Relaxed structures: RbGeBr2I

Hydrostatic pressure was applied to RbGeBr2I. The atoms and the lattice relaxed at each pressure.

RbGeBr2I (P4/mmm), unstable to distortion according to a learned potential, relaxed in PBE (Quantum ESPRESSO):
{"group": "P4/mmm", "cell": {"a": 5.565, "c": 5.956}, "sites": [["Br", "2e", 0, 0.5, 0.5], ["Ge", "1d", 0.5, 0.5, 0.5], ["I", "1c", 0.5, 0.5, 0], ["Rb", "1a", 0, 0, 0]]}

RbGeBr2I (P4/mmm), at 2 GPa, relaxed in PBE (Quantum ESPRESSO):
{"group": "P4/mmm", "cell": {"a": 5.424, "c": 5.784}, "sites": [["Br", "2e", 0, 0.5, 0.5], ["Ge", "1d", 0.5, 0.5, 0.5], ["I", "1c", 0.5, 0.5, 0], ["Rb", "1a", 0, 0, 0]]}

RbGeBr2I (P4/mmm), at 4 GPa, relaxed in PBE (Quantum ESPRESSO):
{"group": "P4/mmm", "cell": {"a": 5.32, "c": 5.662}, "sites": [["Br", "2e", 0, 0.5, 0.5], ["Ge", "1d", 0.5, 0.5, 0.5], ["I", "1c", 0.5, 0.5, 0], ["Rb", "1a", 0, 0, 0]]}

RbGeBr2I (P4/mmm), at 8 GPa, relaxed in PBE (Quantum ESPRESSO):
{"group": "P4/mmm", "cell": {"a": 5.166, "c": 5.49}, "sites": [["Br", "2e", 0, 0.5, 0.5], ["Ge", "1d", 0.5, 0.5, 0.5], ["I", "1c", 0.5, 0.5, 0], ["Rb", "1a", 0, 0, 0]]}
